Relaxed structures: MgSc2GeO6

Films of MgSc2GeO6 with (010) faces were cut to different thicknesses. Each has the bulk's composition, and bare surfaces. Indices refer to the conventional cell of the ordered crystal (P21/c). The in-plane lattice was held at the bulk's, and all atoms relaxed.

The (010) surface of MgSc2GeO6 (P21/c), 5.3 Å film, relaxed in r2SCAN:
20
Lattice="5.0114 0.0001 0 -0.0473 7.467 0 0 0 17.8246" pbc="T T F"
O 1.102 7.411 6.466
O 0.659 3.545 6.952
O 3.067 1.821 7.115
Sc 0.22 5.502 7.275
Sc 0.012 1.662 7.447
Ge 2.427 0.123 7.681
Mg 2.404 3.562 7.924
O 4.07 7.124 7.986
O 1.84 5.742 8.296
O 3.985 4.575 8.786
O 1.503 0.842 9.038
O 4.369 2.009 9.529
O 1.588 3.391 9.839
Mg 4.886 7.296 9.9
Ge 4.909 3.857 10.144
Sc 2.495 5.396 10.378
Sc 2.75 1.768 10.55
O 0.538 5.555 10.71
O 3.141 7.279 10.873
O 3.631 3.678 11.359

The (010) surface of MgSc2GeO6 (P21/c), 5.3 Å film, relaxed in PBEsol:
20
Lattice="5.0023 0 0 -0.0473 7.477 0 0 0 17.8246" pbc="T T F"
O 1.101 7.393 6.458
O 0.66 3.552 6.985
O 3.068 1.814 7.065
Sc 0.235 5.508 7.285
Sc 0.012 1.658 7.422
Ge 2.421 0.128 7.681
Mg 2.416 3.519 7.958
O 4.074 7.134 7.957
O 1.799 5.784 8.367
O 3.964 4.633 8.8
O 1.486 0.894 9.025
O 4.324 2.046 9.457
O 1.596 3.396 9.868
Mg 4.893 7.257 9.866
Ge 4.899 3.867 10.144
Sc 2.49 5.397 10.402
Sc 2.76 1.769 10.54
O 0.543 5.552 10.76
O 3.138 7.29 10.839
O 3.625 3.654 11.367

The (010) surface of MgSc2GeO6 (P21/c), 8.0 Å film, relaxed in r2SCAN:
30
Lattice="5.0114 0.0001 0 -0.0473 7.467 0 0 0 20.4864" pbc="T T F"
O 0.939 0.248 6.736
O 0.559 3.614 6.724
O 3.137 1.776 7.218
Sc 0.102 5.514 7.344
Mg 2.415 3.621 7.535
Ge 2.427 0.165 7.731
Sc 0.052 1.902 7.743
O 2.005 5.663 7.772
O 3.958 7.015 8.426
O 4.042 4.326 8.699
O 1.626 0.581 9.281
O 1.512 3.309 9.283
Sc 2.605 5.489 9.838
O 4.318 1.97 9.934
Mg 0 0 10.243
Ge -0.024 3.733 10.243
Sc 2.359 1.978 10.649
O 0.646 5.498 10.552
O 3.452 4.158 11.204
O 3.338 6.886 11.205
O 0.923 3.141 11.788
O 1.006 0.452 12.06
O 2.959 1.804 12.715
Sc 4.913 5.565 12.743
Ge 2.537 7.302 12.755
Mg 2.55 3.846 12.951
Sc 4.862 1.953 13.142
O 1.827 5.691 13.269
O 4.405 3.853 13.763
O 4.025 7.219 13.751

The (010) surface of MgSc2GeO6 (P21/c), 8.0 Å film, relaxed in PBEsol:
30
Lattice="5.0023 0 0 -0.0473 7.477 0 0 0 20.4864" pbc="T T F"
O 0.925 0.249 6.743
O 0.549 3.618 6.74
O 3.15 1.774 7.205
Sc 0.103 5.515 7.357
Mg 2.419 3.619 7.53
Ge 2.426 0.166 7.732
Sc 0.061 1.903 7.756
O 2.001 5.664 7.772
O 3.953 7.007 8.436
O 4.03 4.339 8.699
O 1.622 0.601 9.286
O 1.519 3.311 9.284
Sc 2.602 5.493 9.834
O 4.301 1.97 9.926
Mg 0 0 10.243
Ge -0.024 3.739 10.243
O 0.654 5.507 10.561
Sc 2.353 1.984 10.653
O 3.436 4.166 11.202
O 3.333 6.876 11.201
O 0.925 3.138 11.788
O 1.002 0.47 12.05
O 2.954 1.813 12.715
Sc 4.894 5.574 12.73
Ge 2.529 7.311 12.755
Mg 2.536 3.858 12.956
Sc 4.852 1.962 13.13
O 1.805 5.703 13.281
O 4.406 3.859 13.746
O 4.03 7.228 13.744

The (010) surface of MgSc2GeO6 (P21/c), 10.6 Å film, relaxed in r2SCAN:
40
Lattice="5.0114 0.0001 0 -0.0473 7.467 0 0 0 23.1483" pbc="T T F"
O 0.942 0.198 6.704
O 0.573 3.584 6.759
O 3.131 1.752 7.174
Sc 0.117 5.492 7.366
Mg 2.424 3.596 7.587
Ge 2.43 0.138 7.706
Sc 0.045 1.848 7.692
O 2.024 5.648 7.784
O 3.971 7.021 8.416
O 4.044 4.335 8.722
O 1.641 0.572 9.25
O 1.55 3.301 9.347
O 4.305 1.971 9.857
Sc 2.626 5.511 9.873
Mg 4.985 0.048 10.191
Ge -0.022 3.686 10.239
O 0.648 5.505 10.493
Sc 2.385 1.919 10.676
O 3.497 4.193 11.249
O 3.36 6.883 11.299
O 0.878 3.15 11.849
O 1.015 0.46 11.899
Sc 4.867 5.653 12.472
O 3.178 1.771 12.655
Ge 2.46 7.42 12.91
Mg 2.456 3.782 12.958
Sc 0.144 1.777 13.275
O 1.776 5.704 13.291
O 4.032 7.035 13.801
O 4.123 4.305 13.898
O 1.562 0.601 14.426
O 1.489 3.287 14.733
O 4.554 1.915 15.365
Ge 4.913 3.872 15.443
Sc 2.527 5.582 15.456
Mg 4.906 7.33 15.562
Sc 2.647 1.758 15.782
O 0.601 5.485 15.974
O 3.424 3.932 16.444
O 3.055 7.318 16.389

The (010) surface of MgSc2GeO6 (P21/c), 10.6 Å film, relaxed in PBEsol:
40
Lattice="5.0023 0 0 -0.0473 7.477 0 0 0 23.1483" pbc="T T F"
O 0.924 0.197 6.711
O 0.56 3.587 6.78
O 3.14 1.75 7.16
Sc 0.118 5.495 7.383
Mg 2.427 3.594 7.586
Ge 2.426 0.139 7.706
Sc 0.049 1.848 7.704
O 2.02 5.65 7.785
O 3.964 7.016 8.427
O 4.033 4.351 8.727
O 1.634 0.594 9.254
O 1.562 3.308 9.357
O 4.285 1.974 9.845
Sc 2.625 5.517 9.872
Mg 4.973 0.051 10.191
Ge -0.021 3.691 10.242
O 0.658 5.517 10.499
Sc 2.376 1.924 10.682
O 3.489 4.21 11.254
O 3.355 6.882 11.295
O 1.012 0.471 11.894
O 0.877 3.143 11.853
Sc 4.854 5.663 12.466
O 3.183 1.778 12.649
Ge 2.456 7.429 12.907
Mg 2.448 3.789 12.957
Sc 0.147 1.778 13.276
O 1.76 5.712 13.303
O 4.039 7.047 13.791
O 4.112 4.332 13.894
O 1.555 0.612 14.422
O 1.486 3.278 14.722
O 4.545 1.911 15.363
Ge 4.903 3.878 15.442
Sc 2.527 5.586 15.444
Mg 4.904 7.333 15.562
Sc 2.643 1.756 15.766
O 0.615 5.488 15.989
O 3.402 3.935 16.437
O 3.038 7.326 16.369
